Relaxed structures: InGa2PAs2

One point defect at a time was put into InGa2PAs2: As vacancy (next to 4 In); In vacancy (site 1 of 2); Ga interstitial. The perfect cell has 36 atoms. Its lattice was held, and the atoms relaxed.

InGa2PAs2 (P3m1), relaxed in r2SCAN+D4:
{"group": "P3m1", "cell": {"a": 4.025, "c": 20.049}, "sites": [["As", "1b", "1/3", "2/3", 0.5434], ["As", "1c", "2/3", "1/3", 0.0423], ["As", "1c", "2/3", "1/3", 0.3598], ["As", "1c", "2/3", "1/3", 0.7257], ["Ga", "1b", "1/3", "2/3", 0.0015], ["Ga", "1b", "1/3", "2/3", 0.3191], ["Ga", "1c", "2/3", "1/3", 0.1647], ["Ga", "1c", "2/3", "1/3", 0.8473], ["In", "1b", "1/3", "2/3", 0.6733], ["In", "1c", "2/3", "1/3", 0.4907], ["P", "1b", "1/3", "2/3", 0.2009], ["P", "1b", "1/3", "2/3", 0.8834]]}

InGa2PAs2 (P3m1), relaxed in HSE12s:
{"group": "P3m1", "cell": {"a": 4.049, "c": 20.102}, "sites": [["As", "1b", "1/3", "2/3", 0.4569], ["As", "1c", "2/3", "1/3", 0.2753], ["As", "1c", "2/3", "1/3", 0.6395], ["As", "1c", "2/3", "1/3", 0.9579], ["Ga", "1b", "1/3", "2/3", 0.6803], ["Ga", "1b", "1/3", "2/3", 0.9987], ["Ga", "1c", "2/3", "1/3", 0.1532], ["Ga", "1c", "2/3", "1/3", 0.835], ["In", "1b", "1/3", "2/3", 0.3268], ["In", "1c", "2/3", "1/3", 0.5086], ["P", "1b", "1/3", "2/3", 0.1171], ["P", "1b", "1/3", "2/3", 0.7988]]}

InGa2PAs2 (P3m1), relaxed in HSE06:
{"group": "P3m1", "cell": {"a": 4.053, "c": 20.132}, "sites": [["As", "1b", "1/3", "2/3", 0.2752], ["As", "1b", "1/3", "2/3", 0.6396], ["As", "1b", "1/3", "2/3", 0.9578], ["As", "1c", "2/3", "1/3", 0.4568], ["Ga", "1b", "1/3", "2/3", 0.1531], ["Ga", "1b", "1/3", "2/3", 0.835], ["Ga", "1c", "2/3", "1/3", 0.6804], ["Ga", "1c", "2/3", "1/3", 0.9986], ["In", "1b", "1/3", "2/3", 0.5087], ["In", "1c", "2/3", "1/3", 0.3268], ["P", "1c", "2/3", "1/3", 0.1171], ["P", "1c", "2/3", "1/3", 0.7988]]}

A neutral As vacancy (next to 4 In) in InGa2PAs2 (P3m1), 36-atom cell, relaxed in r2SCAN:
{"group": "P31m", "cell": {"a": 7.0, "c": 20.134}, "sites": [["As", "2b", "1/3", "2/3", 0.457], ["As", "3c", 0, 0.6653, 0.9577], ["As", "3c", 0, 0.6722, 0.6374], ["As", "3c", 0, 0.6789, 0.2773], ["Ga", "1a", 0, 0, 0.6828], ["Ga", "1a", 0, 0, 0.9982], ["Ga", "2b", "1/3", "2/3", 0.6769], ["Ga", "2b", "1/3", "2/3", 0.9998], ["Ga", "3c", 0, 0.665, 0.8347], ["Ga", "3c", 0, 0.6689, 0.1547], ["In", "1a", 0, 0, 0.3441], ["In", "2b", "1/3", "2/3", 0.3248], ["In", "3c", 0, 0.7191, 0.5042], ["P", "1a", 0, 0, 0.1165], ["P", "1a", 0, 0, 0.8003], ["P", "2b", "1/3", "2/3", 0.1185], ["P", "2b", "1/3", "2/3", 0.7964]]}

A neutral As vacancy (next to 4 In) in InGa2PAs2 (P3m1), 36-atom cell, relaxed in PBEsol:
{"group": "P31m", "cell": {"a": 6.982, "c": 20.07}, "sites": [["As", "2b", "1/3", "2/3", 0.4566], ["As", "3c", 0, 0.665, 0.9576], ["As", "3c", 0, 0.6725, 0.6368], ["As", "3c", 0, 0.687, 0.2779], ["Ga", "1a", 0, 0, 0.6826], ["Ga", "1a", 0, 0, 0.9975], ["Ga", "2b", "1/3", "2/3", 0.6761], ["Ga", "2b", "1/3", "2/3", 0], ["Ga", "3c", 0, 0.6645, 0.8341], ["Ga", "3c", 0, 0.6698, 0.1548], ["In", "1a", 0, 0, 0.3529], ["In", "2b", "1/3", "2/3", 0.3245], ["In", "3c", 0, 0.7227, 0.5033], ["P", "1a", 0, 0, 0.116], ["P", "1a", 0, 0, 0.8004], ["P", "2b", "1/3", "2/3", 0.1191], ["P", "2b", "1/3", "2/3", 0.796]]}

A neutral As vacancy (next to 4 In) in InGa2PAs2 (P3m1), 36-atom cell, relaxed in r2SCAN+D4:
{"group": "P31m", "cell": {"a": 6.972, "c": 20.049}, "sites": [["As", "2b", "1/3", "2/3", 0.4571], ["As", "3c", 0, 0.6652, 0.9577], ["As", "3c", 0, 0.6724, 0.6372], ["As", "3c", 0, 0.6804, 0.2775], ["Ga", "1a", 0, 0, 0.6829], ["Ga", "1a", 0, 0, 0.998], ["Ga", "2b", "1/3", "2/3", 0.6766], ["Ga", "2b", "1/3", "2/3", 0.9999], ["Ga", "3c", 0, 0.6647, 0.8346], ["Ga", "3c", 0, 0.6694, 0.1548], ["In", "1a", 0, 0, 0.3458], ["In", "2b", "1/3", "2/3", 0.3248], ["In", "3c", 0, 0.7208, 0.5039], ["P", "1a", 0, 0, 0.1164], ["P", "1a", 0, 0, 0.8004], ["P", "2b", "1/3", "2/3", 0.1188], ["P", "2b", "1/3", "2/3", 0.7963]]}

A neutral In vacancy (site 1 of 2) in InGa2PAs2 (P3m1), 36-atom cell, spin-polarized, relaxed in r2SCAN:
{"group": "P31m", "cell": {"a": 7.0, "c": 20.134}, "sites": [["As", "1a", 0, 0, 0.4383], ["As", "2b", "1/3", "2/3", 0.4543], ["As", "3c", 0, 0.6647, 0.9589], ["As", "3c", 0, 0.6681, 0.6388], ["As", "3c", 0, 0.7296, 0.2791], ["Ga", "1a", 0, 0, 0.6818], ["Ga", "1a", 0, 0, 0.9977], ["Ga", "2b", "1/3", "2/3", 0.0021], ["Ga", "2b", "1/3", "2/3", 0.6799], ["Ga", "3c", 0, 0.6651, 0.8361], ["Ga", "3c", 0, 0.6734, 0.1573], ["In", "2b", "1/3", "2/3", 0.3205], ["In", "3c", 0, 0.6857, 0.5071], ["P", "1a", 0, 0, 0.1147], ["P", "1a", 0, 0, 0.8002], ["P", "2b", "1/3", "2/3", 0.121], ["P", "2b", "1/3", "2/3", 0.7985]]}

A neutral In vacancy (site 1 of 2) in InGa2PAs2 (P3m1), 36-atom cell, spin-polarized, relaxed in PBEsol:
{"group": "P31m", "cell": {"a": 6.982, "c": 20.07}, "sites": [["As", "1a", 0, 0, 0.4345], ["As", "2b", "1/3", "2/3", 0.4534], ["As", "3c", 0, 0.6641, 0.9592], ["As", "3c", 0, 0.6689, 0.638], ["As", "3c", 0, 0.7379, 0.2808], ["Ga", "1a", 0, 0, 0.6819], ["Ga", "1a", 0, 0, 0.9978], ["Ga", "2b", "1/3", "2/3", 0.0034], ["Ga", "2b", "1/3", "2/3", 0.6792], ["Ga", "3c", 0, 0.6646, 0.836], ["Ga", "3c", 0, 0.6746, 0.1587], ["In", "2b", "1/3", "2/3", 0.3188], ["In", "3c", 0, 0.6878, 0.5062], ["P", "1a", 0, 0, 0.1149], ["P", "1a", 0, 0, 0.8006], ["P", "2b", "1/3", "2/3", 0.1224], ["P", "2b", "1/3", "2/3", 0.7982]]}

A neutral In vacancy (site 1 of 2) in InGa2PAs2 (P3m1), 36-atom cell, spin-polarized, relaxed in r2SCAN+D4:
{"group": "P31m", "cell": {"a": 6.972, "c": 20.049}, "sites": [["As", "1a", 0, 0, 0.4372], ["As", "2b", "1/3", "2/3", 0.4541], ["As", "3c", 0, 0.6645, 0.959], ["As", "3c", 0, 0.6683, 0.6387], ["As", "3c", 0, 0.7317, 0.2794], ["Ga", "1a", 0, 0, 0.6819], ["Ga", "1a", 0, 0, 0.9975], ["Ga", "2b", "1/3", "2/3", 0.0023], ["Ga", "2b", "1/3", "2/3", 0.6798], ["Ga", "3c", 0, 0.665, 0.8361], ["Ga", "3c", 0, 0.6737, 0.1575], ["In", "2b", "1/3", "2/3", 0.3203], ["In", "3c", 0, 0.6865, 0.507], ["P", "1a", 0, 0, 0.1146], ["P", "1a", 0, 0, 0.8004], ["P", "2b", "1/3", "2/3", 0.1213], ["P", "2b", "1/3", "2/3", 0.7985]]}

A neutral Ga interstitial in InGa2PAs2 (P3m1), 36-atom cell, relaxed in r2SCAN:
{"group": "P31m", "cell": {"a": 7.0, "c": 20.134}, "sites": [["As", "3c", 0, 0.3326, 0.272], ["As", "3c", 0, 0.3337, 0.959], ["As", "3c", 0, 0.3435, 0.6417], ["As", "3c", 0, 0.6798, 0.4536], ["Ga", "1a", 0, 0, 0.5784], ["Ga", "3c", 0, 0.3335, 0.1503], ["Ga", "3c", 0, 0.3341, 0.8375], ["Ga", "3c", 0, 0.6666, 0.9988], ["Ga", "3c", 0, 0.672, 0.686], ["In", "3c", 0, 0.3528, 0.5066], ["In", "3c", 0, 0.6654, 0.3228], ["P", "3c", 0, 0.6667, 0.1162], ["P", "3c", 0, 0.6687, 0.8023]]}

A neutral Ga interstitial in InGa2PAs2 (P3m1), 36-atom cell, relaxed in PBEsol:
{"group": "P31m", "cell": {"a": 6.982, "c": 20.07}, "sites": [["As", "3c", 0, 0.3325, 0.2722], ["As", "3c", 0, 0.3337, 0.9591], ["As", "3c", 0, 0.3432, 0.6418], ["As", "3c", 0, 0.6898, 0.4543], ["Ga", "1a", 0, 0, 0.5729], ["Ga", "3c", 0, 0.3336, 0.1501], ["Ga", "3c", 0, 0.334, 0.837], ["Ga", "3c", 0, 0.6666, 0.9988], ["Ga", "3c", 0, 0.6728, 0.6855], ["In", "3c", 0, 0.3636, 0.5079], ["In", "3c", 0, 0.6653, 0.3233], ["P", "3c", 0, 0.6668, 0.1165], ["P", "3c", 0, 0.6685, 0.8021]]}

A neutral Ga interstitial in InGa2PAs2 (P3m1), 36-atom cell, relaxed in r2SCAN+D4:
{"group": "P31m", "cell": {"a": 6.972, "c": 20.049}, "sites": [["As", "3c", 0, 0.3326, 0.2718], ["As", "3c", 0, 0.3338, 0.9589], ["As", "3c", 0, 0.344, 0.642], ["As", "3c", 0, 0.6809, 0.4536], ["Ga", "1a", 0, 0, 0.5784], ["Ga", "3c", 0, 0.3335, 0.1501], ["Ga", "3c", 0, 0.3342, 0.8373], ["Ga", "3c", 0, 0.6667, 0.9986], ["Ga", "3c", 0, 0.6725, 0.6861], ["In", "3c", 0, 0.3541, 0.507], ["In", "3c", 0, 0.6654, 0.3229], ["P", "3c", 0, 0.6668, 0.1161], ["P", "3c", 0, 0.6687, 0.8024]]}

A neutral Ga interstitial in InGa2PAs2 (P3m1), 36-atom cell, relaxed in HSE06:
{"group": "P31m", "cell": {"a": 7.02, "c": 20.132}, "sites": [["As", "3c", 0, 0.3327, 0.2726], ["As", "3c", 0, 0.334, 0.9589], ["As", "3c", 0, 0.3446, 0.6416], ["As", "3c", 0, 0.6787, 0.4539], ["Ga", "1a", 0, 0, 0.5815], ["Ga", "3c", 0, 0.3335, 0.1505], ["Ga", "3c", 0, 0.3344, 0.8367], ["Ga", "3c", 0, 0.6671, 0.9986], ["Ga", "3c", 0, 0.6738, 0.6853], ["In", "3c", 0, 0.3509, 0.5062], ["In", "3c", 0, 0.6658, 0.323], ["P", "3c", 0, 0.6671, 0.1165], ["P", "3c", 0, 0.6691, 0.802]]}
